Relaxed structures: Ga7As3Sb4

One point defect at a time was put into Ga7As3Sb4: Sb-on-Ga antisite (site 4 of 7); As vacancy (site 2 of 3). The perfect cell has 42 atoms. Its lattice was held, and the atoms relaxed.

Ga7As3Sb4 (Cm), relaxed in r2SCAN:
{"group": "Cm", "cell": {"a": 7.28, "b": 4.203, "c": 24.13, "beta": 95.77}, "sites": [["As", "2a", 0.1777, 0, 0.5333], ["As", "2a", 0.2499, 0.5, 0.2498], ["As", "2a", 0.3222, 0, 0.9664], ["Ga", "2a", 0.0716, 0.5, 0.7147], ["Ga", "2a", 0.1437, 0, 0.431], ["Ga", "2a", 0.2159, 0.5, 0.1477], ["Ga", "2a", 0.2881, 0, 0.8643], ["Ga", "2a", 0.3548, 0.5, 0.5644], ["Ga", "2a", 0.427, 0, 0.2811], ["Ga", "2a", 0.4993, 0.5, 0.9977], ["Sb", "2a", 0.0361, 0, 0.1082], ["Sb", "2a", 0.1082, 0.5, 0.8246], ["Sb", "2a", 0.3917, 0.5, 0.6752], ["Sb", "2a", 0.4639, 0, 0.3916]]}

Ga7As3Sb4 (Cm), relaxed in PBEsol:
{"group": "Cm", "cell": {"a": 7.26, "b": 4.192, "c": 24.063, "beta": 95.77}, "sites": [["As", "2a", 0.1777, 0, 0.5336], ["As", "2a", 0.25, 0.5, 0.25], ["As", "2a", 0.3223, 0, 0.9668], ["Ga", "2a", 0.0716, 0.5, 0.7147], ["Ga", "2a", 0.1438, 0, 0.4312], ["Ga", "2a", 0.2159, 0.5, 0.1477], ["Ga", "2a", 0.2882, 0, 0.8646], ["Ga", "2a", 0.3546, 0.5, 0.564], ["Ga", "2a", 0.427, 0, 0.2811], ["Ga", "2a", 0.4992, 0.5, 0.9975], ["Sb", "2a", 0.036, 0, 0.108], ["Sb", "2a", 0.1082, 0.5, 0.8245], ["Sb", "2a", 0.3917, 0.5, 0.6748], ["Sb", "2a", 0.4639, 0, 0.3916]]}

A neutral Sb-on-Ga antisite (site 4 of 7) in Ga7As3Sb4 (Cm), 42-atom cell, spin-polarized, relaxed in r2SCAN:
42
Lattice="-6.3048 -3.6401 0 6.3048 -3.6401 0 2.1016 1.2133 24.0074" pbc="T T T"
Sb -2.097 -3.643 2.602
Sb 2.102 -3.635 2.602
Sb -0.005 -0.003 2.599
Ga -4.204 -2.427 3.522
Ga 0 -2.426 3.552
Ga 4.203 -2.427 3.552
As -4.203 -2.427 5.969
As 0 -2.427 6.007
As 4.203 -2.427 6.007
Ga 0.013 -4.861 6.735
Ga -2.115 -1.221 6.735
Ga 2.101 -1.199 6.735
Sb 0.029 -4.869 9.395
Sb -2.13 -1.23 9.395
Sb 2.103 -1.181 9.395
Ga -2.06 -3.663 10.332
Ga 2.102 -3.593 10.332
Ga -0.04 -0.023 10.33
As -1.836 -3.794 12.772
As 2.101 -3.333 12.772
As -0.267 -0.154 12.769
Sb -4.204 -2.427 13.369
Ga 0 -2.425 13.591
Ga 4.204 -2.427 13.591
Sb 0 -2.427 16.229
Sb 4.203 -2.427 16.229
Sb -4.203 -2.427 16.256
Ga -0.017 -4.843 17.183
Ga -2.085 -1.204 17.182
Ga 2.102 -1.233 17.183
Sb 0.004 -4.856 19.818
Sb -2.106 -1.216 19.816
Sb 2.102 -1.208 19.818
Ga -2.099 -3.641 20.764
Ga 2.102 -3.637 20.764
Ga -0.003 -0.002 20.764
As -2.1 -3.639 23.212
As 2.103 -3.639 23.212
As -0.003 -0.002 23.212
Ga -4.206 -2.428 23.955
Ga 0.003 -2.428 23.958
Ga 4.203 -2.424 23.958

A neutral Sb-on-Ga antisite (site 4 of 7) in Ga7As3Sb4 (Cm), 42-atom cell, spin-polarized, relaxed in PBEsol:
42
Lattice="-6.2876 -3.6302 0 6.2876 -3.6302 0 2.0959 1.2101 23.9415" pbc="T T T"
Sb -2.091 -3.633 2.591
Sb 2.096 -3.625 2.591
Sb -0.006 -0.003 2.588
Ga -4.193 -2.421 3.511
Ga 0 -2.42 3.543
Ga 4.192 -2.421 3.543
As -4.192 -2.42 5.957
As 0 -2.42 5.996
As 4.192 -2.42 5.996
Ga 0.012 -4.847 6.7
Ga -2.109 -1.217 6.7
Ga 2.096 -1.196 6.7
Sb 0.027 -4.855 9.356
Sb -2.123 -1.226 9.356
Sb 2.097 -1.179 9.356
Ga -2.059 -3.651 10.292
Ga 2.096 -3.588 10.292
Ga -0.035 -0.02 10.289
As -1.844 -3.776 12.731
As 2.095 -3.339 12.731
As -0.252 -0.146 12.728
Sb -4.192 -2.42 13.337
Ga 0 -2.418 13.566
Ga 4.194 -2.421 13.566
Sb -4.192 -2.42 16.214
Sb 0 -2.42 16.191
Sb 4.192 -2.42 16.191
Ga -0.015 -4.832 17.145
Ga -2.081 -1.202 17.144
Ga 2.096 -1.228 17.145
Sb 0.006 -4.843 19.77
Sb -2.102 -1.213 19.767
Sb 2.096 -1.204 19.77
Ga -2.092 -3.632 20.716
Ga 2.097 -3.626 20.716
Ga -0.005 -0.003 20.715
As -2.094 -3.629 23.159
As 2.098 -3.629 23.159
As -0.003 -0.002 23.158
Ga -4.195 -2.422 23.884
Ga 0.003 -2.422 23.889
Ga 4.192 -2.417 23.889
